Relaxed structures: SiGeO4

Biaxial strain was applied to SiGeO4 in the (100) plane. Positive strain is tensile. Indices refer to the conventional cell of the ordered crystal (P1). The atoms and the rest of the lattice relaxed, so that the only stress is the imposed one.

SiGeO4 (P1), -0.5% biaxial strain in the (100) plane, relaxed in r2SCAN:
18
Lattice="1.609 -1.1581 4.4798 0.6845 -5.8307 -4.5005 5.7875 1.1542 -4.4828" pbc="T T T"
O 5.576 -3.547 -6.171
Ge 6.416 -4.383 -4.909
Si 2.061 -4.161 -4.305
O 6.072 -1.046 -4.347
O 2.045 -5.683 -3.754
O 5.371 -4.349 -3.518
O 2.647 -3.174 -3.159
O 3.559 -0.464 -3.228
Ge 2.405 -1.567 -2.541
Si 5.631 -4.3 -1.921
O 5.362 -2.794 -1.39
O 4.603 -5.287 -1.155
O 6.001 -0.156 -1.012
O 2.682 -1.562 -0.83
O 2.174 -4.794 -0.175
Ge 6.057 -1.706 -0.242
Si 1.67 -1.414 0.432
O 2.397 -2.125 1.694

SiGeO4 (P1), -0.5% biaxial strain in the (100) plane, relaxed in PBEsol:
18
Lattice="1.6192 -1.1659 4.514 0.6827 -5.8457 -4.5264 5.817 1.1661 -4.5134" pbc="T T T"
O 5.612 -3.55 -6.179
Ge 6.453 -4.396 -4.913
O 6.1 -1.055 -4.381
Si 2.065 -4.168 -4.332
O 2.038 -5.697 -3.783
O 5.408 -4.372 -3.51
O 2.667 -3.181 -3.183
O 3.576 -0.447 -3.247
Ge 2.406 -1.561 -2.582
Si 5.67 -4.318 -1.904
O 5.381 -2.802 -1.386
O 4.623 -5.311 -1.152
O 6.046 -0.153 -1.017
O 2.685 -1.555 -0.86
O 2.182 -4.796 -0.162
Ge 6.089 -1.708 -0.235
Si 1.67 -1.415 0.411
O 2.398 -2.127 1.682

SiGeO4 (P1), +0.5% biaxial strain in the (100) plane, relaxed in r2SCAN:
18
Lattice="1.6249 -1.1799 4.4735 0.6916 -5.879 -4.4791 5.8459 1.176 -4.477" pbc="T T T"
O 5.626 -3.605 -6.137
Ge 6.482 -4.446 -4.889
Si 2.071 -4.189 -4.296
O 6.139 -1.003 -4.32
O 2.083 -5.711 -3.741
O 5.447 -4.394 -3.49
O 2.631 -3.182 -3.154
O 3.595 -0.484 -3.222
Ge 2.412 -1.565 -2.553
Si 5.704 -4.35 -1.892
O 5.458 -2.839 -1.368
O 4.646 -5.318 -1.14
O 6.047 -0.177 -1.001
O 2.685 -1.566 -0.841
O 2.189 -4.882 -0.186
Ge 6.13 -1.725 -0.23
Si 1.687 -1.399 0.43
O 2.428 -2.112 1.684

SiGeO4 (P1), +0.5% biaxial strain in the (100) plane, relaxed in PBEsol:
18
Lattice="1.637 -1.1893 4.5095 0.6881 -5.8927 -4.5034 5.874 1.1895 -4.5064" pbc="T T T"
O 5.658 -3.609 -6.139
Ge 6.518 -4.458 -4.886
O 6.166 -1.01 -4.352
Si 2.073 -4.194 -4.324
O 2.074 -5.723 -3.768
O 5.484 -4.414 -3.476
O 2.649 -3.188 -3.178
O 3.612 -0.464 -3.237
Ge 2.412 -1.558 -2.593
Si 5.742 -4.367 -1.87
O 5.476 -2.845 -1.358
O 4.667 -5.341 -1.135
O 6.091 -0.175 -1.005
O 2.687 -1.562 -0.871
O 2.198 -4.883 -0.171
Ge 6.162 -1.728 -0.218
Si 1.689 -1.4 0.409
O 2.434 -2.114 1.671

SiGeO4 (P1), +1% biaxial strain in the (100) plane, relaxed in r2SCAN:
18
Lattice="1.6348 -1.1912 4.4712 0.6932 -5.9029 -4.4678 5.8731 1.1872 -4.4719" pbc="T T T"
O 5.65 -3.636 -6.115
Ge 6.514 -4.477 -4.873
Si 2.075 -4.203 -4.289
O 6.169 -0.98 -4.305
O 2.098 -5.726 -3.732
O 5.487 -4.418 -3.469
O 3.609 -0.491 -3.218
O 2.619 -3.185 -3.148
Ge 2.412 -1.563 -2.559
Si 5.742 -4.377 -1.87
O 5.508 -2.86 -1.356
O 4.669 -5.334 -1.127
O 6.069 -0.186 -0.998
O 2.687 -1.567 -0.848
O 2.198 -4.928 -0.189
Ge 6.166 -1.735 -0.222
Si 1.695 -1.391 0.427
O 2.444 -2.106 1.676

SiGeO4 (P1), +1% biaxial strain in the (100) plane, relaxed in PBEsol:
18
Lattice="1.6481 -1.2003 4.5099 0.6884 -5.9169 -4.4944 5.9002 1.2005 -4.5019" pbc="T T T"
O 5.68 -3.637 -6.113
Ge 6.551 -4.49 -4.87
Si 2.076 -4.209 -4.317
O 6.194 -0.987 -4.339
O 2.089 -5.739 -3.759
O 5.524 -4.445 -3.457
O 2.637 -3.193 -3.172
O 3.625 -0.471 -3.236
Ge 2.411 -1.556 -2.601
Si 5.78 -4.393 -1.851
O 5.524 -2.866 -1.35
O 4.692 -5.356 -1.12
O 6.113 -0.184 -1
O 2.684 -1.558 -0.879
O 2.208 -4.927 -0.173
Ge 6.197 -1.737 -0.211
Si 1.695 -1.392 0.407
O 2.45 -2.11 1.662

SiGeO4 (P1), +1% biaxial strain in the (100) plane, other dimensions held, relaxed in r2SCAN:
18
Lattice="1.6325 -1.1802 4.4763 0.6955 -5.9139 -4.4911 5.8755 1.1762 -4.4807" pbc="T T T"
O 5.656 -3.639 -6.132
Ge 6.518 -4.485 -4.892
Si 2.081 -4.214 -4.308
O 6.168 -0.991 -4.318
O 2.106 -5.74 -3.761
O 5.493 -4.421 -3.486
O 2.623 -3.201 -3.161
O 3.607 -0.508 -3.233
Ge 2.41 -1.579 -2.57
Si 5.745 -4.371 -1.887
O 5.508 -2.854 -1.374
O 4.673 -5.327 -1.141
O 6.066 -0.183 -0.996
O 2.68 -1.575 -0.858
O 2.201 -4.928 -0.203
Ge 6.162 -1.735 -0.231
Si 1.695 -1.395 0.421
O 2.44 -2.114 1.67

SiGeO4 (P1), +1% biaxial strain in the (100) plane, other dimensions held, relaxed in PBEsol:
18
Lattice="1.6434 -1.1913 4.5105 0.6932 -5.9259 -4.5113 5.905 1.1915 -4.5102" pbc="T T T"
O 5.688 -3.64 -6.133
Ge 6.555 -4.495 -4.888
Si 2.083 -4.217 -4.333
O 6.197 -0.997 -4.349
O 2.097 -5.75 -3.784
O 5.528 -4.443 -3.473
O 2.641 -3.205 -3.184
O 3.627 -0.486 -3.246
Ge 2.414 -1.569 -2.608
Si 5.782 -4.39 -1.866
O 5.527 -2.863 -1.363
O 4.693 -5.352 -1.135
O 6.11 -0.182 -1.001
O 2.685 -1.569 -0.885
O 2.209 -4.927 -0.186
Ge 6.195 -1.738 -0.22
Si 1.695 -1.396 0.4
O 2.447 -2.114 1.657
